Relaxed structures: MnFePd3Ni3

Hydrostatic pressure was applied to MnFePd3Ni3. The atoms and the lattice relaxed at each pressure.

MnFePd3Ni3 (Pmmm), at 1.5 GPa, spin-polarized, relaxed in PBEsol:
{"group": "Pmmm", "cell": {"a": 3.65, "b": 3.685, "c": 7.399}, "sites": [["Fe", "1a", 0, 0, 0], ["Mn", "1c", 0, 0, 0.5], ["Ni", "1f", 0.5, 0.5, 0], ["Ni", "2r", 0, 0.5, 0.2332], ["Pd", "1h", 0.5, 0.5, 0.5], ["Pd", "2s", 0.5, 0, 0.2373]]}

MnFePd3Ni3 (Pmmm), at 3 GPa, spin-polarized, relaxed in PBEsol:
{"group": "Pmmm", "cell": {"a": 3.641, "b": 3.676, "c": 7.382}, "sites": [["Fe", "1a", 0, 0, 0], ["Mn", "1c", 0, 0, 0.5], ["Ni", "1f", 0.5, 0.5, 0], ["Ni", "2r", 0, 0.5, 0.2334], ["Pd", "1h", 0.5, 0.5, 0.5], ["Pd", "2s", 0.5, 0, 0.2374]]}

MnFePd3Ni3 (Pmmm), at 4.5 GPa, spin-polarized, relaxed in PBEsol:
{"group": "Pmmm", "cell": {"a": 3.632, "b": 3.668, "c": 7.367}, "sites": [["Fe", "1a", 0, 0, 0], ["Mn", "1c", 0, 0, 0.5], ["Ni", "1f", 0.5, 0.5, 0], ["Ni", "2r", 0, 0.5, 0.2336], ["Pd", "1h", 0.5, 0.5, 0.5], ["Pd", "2s", 0.5, 0, 0.2375]]}
